Relaxed structures: Fe3Ga

In Fe3Ga, one Ga atom in 8 was replaced by Cr, Mo or Ru. All runs used one cell of 32 atoms, in which the atoms and the lattice relaxed.

Fe3Ga (Pm-3m), spin-polarized, relaxed in SOGGA (VASP):
{"group": "Pm-3m", "cell": {"a": 3.59}, "sites": [["Fe", "3c", 0, 0.5, 0.5], ["Ga", "1a", 0, 0, 0]]}

Cr substituting for Ga in Fe3Ga (Pm-3m), 1 in 8, spin-polarized, relaxed in r2SCAN (our DFT code) (doubtful):
{"group": "Pm-3m", "cell": {"a": 7.284}, "sites": [["Cr", "1a", 0, 0, 0], ["Fe", "12i", 0, 0.252, 0.252], ["Fe", "12j", 0.251, 0.251, 0.5], ["Ga", "1b", 0.5, 0.5, 0.5], ["Ga", "3c", 0, 0.5, 0.5], ["Ga", "3d", 0, 0, 0.5]]}

Cr substituting for Ga in Fe3Ga (Pm-3m), 1 in 8, spin-polarized, relaxed in PBEsol (our DFT code) (doubtful):
{"group": "Pm-3m", "cell": {"a": 7.168}, "sites": [["Cr", "1a", 0, 0, 0], ["Fe", "12i", 0, 0.2492, 0.2492], ["Fe", "12j", 0.2498, 0.2498, 0.5], ["Ga", "1b", 0.5, 0.5, 0.5], ["Ga", "3c", 0, 0.5, 0.5], ["Ga", "3d", 0, 0, 0.5]]}

Cr substituting for Ga in Fe3Ga (Pm-3m), 1 in 8, spin-polarized, relaxed in SOGGA (VASP) (doubtful):
{"group": "Pm-3m", "cell": {"a": 7.153}, "sites": [["Cr", "1a", 0, 0, 0], ["Fe", "12i", 0, 0.2492, 0.2492], ["Fe", "12j", 0.2498, 0.2498, 0.5], ["Ga", "1b", 0.5, 0.5, 0.5], ["Ga", "3c", 0, 0.5, 0.5], ["Ga", "3d", 0, 0, 0.5]]}

Mo substituting for Ga in Fe3Ga (Pm-3m), 1 in 8, spin-polarized, relaxed in r2SCAN (our DFT code) (doubtful):
{"group": "Pm-3m", "cell": {"a": 7.293}, "sites": [["Fe", "12i", 0, 0.2535, 0.2535], ["Fe", "12j", 0.2513, 0.2513, 0.5], ["Ga", "1b", 0.5, 0.5, 0.5], ["Ga", "3c", 0, 0.5, 0.5], ["Ga", "3d", 0, 0, 0.5], ["Mo", "1a", 0, 0, 0]]}

Mo substituting for Ga in Fe3Ga (Pm-3m), 1 in 8, spin-polarized, relaxed in PBEsol (our DFT code) (doubtful):
{"group": "Pm-3m", "cell": {"a": 7.193}, "sites": [["Fe", "12i", 0, 0.2523, 0.2523], ["Fe", "12j", 0.2507, 0.2507, 0.5], ["Ga", "1b", 0.5, 0.5, 0.5], ["Ga", "3c", 0, 0.5, 0.5], ["Ga", "3d", 0, 0, 0.5], ["Mo", "1a", 0, 0, 0]]}

Mo substituting for Ga in Fe3Ga (Pm-3m), 1 in 8, spin-polarized, relaxed in SOGGA (VASP) (doubtful):
{"group": "Pm-3m", "cell": {"a": 7.177}, "sites": [["Fe", "12i", 0, 0.2522, 0.2522], ["Fe", "12j", 0.2507, 0.2507, 0.5], ["Ga", "1b", 0.5, 0.5, 0.5], ["Ga", "3c", 0, 0.5, 0.5], ["Ga", "3d", 0, 0, 0.5], ["Mo", "1a", 0, 0, 0]]}

Ru substituting for Ga in Fe3Ga (Pm-3m), 1 in 8, spin-polarized, relaxed in r2SCAN (our DFT code):
{"group": "Pm-3m", "cell": {"a": 7.309}, "sites": [["Fe", "12i", 0, 0.2525, 0.2525], ["Fe", "12j", 0.2508, 0.2508, 0.5], ["Ga", "1b", 0.5, 0.5, 0.5], ["Ga", "3c", 0, 0.5, 0.5], ["Ga", "3d", 0, 0, 0.5], ["Ru", "1a", 0, 0, 0]]}

Ru substituting for Ga in Fe3Ga (Pm-3m), 1 in 8, spin-polarized, relaxed in PBEsol (our DFT code) (doubtful):
{"group": "Pm-3m", "cell": {"a": 7.169}, "sites": [["Fe", "12i", 0, 0.2496, 0.2496], ["Fe", "12j", 0.2498, 0.2498, 0.5], ["Ga", "1b", 0.5, 0.5, 0.5], ["Ga", "3c", 0, 0.5, 0.5], ["Ga", "3d", 0, 0, 0.5], ["Ru", "1a", 0, 0, 0]]}

Ru substituting for Ga in Fe3Ga (Pm-3m), 1 in 8, spin-polarized, relaxed in SOGGA (VASP) (doubtful):
{"group": "Pm-3m", "cell": {"a": 7.154}, "sites": [["Fe", "12i", 0, 0.2496, 0.2496], ["Fe", "12j", 0.2498, 0.2498, 0.5], ["Ga", "1b", 0.5, 0.5, 0.5], ["Ga", "3c", 0, 0.5, 0.5], ["Ga", "3d", 0, 0, 0.5], ["Ru", "1a", 0, 0, 0]]}
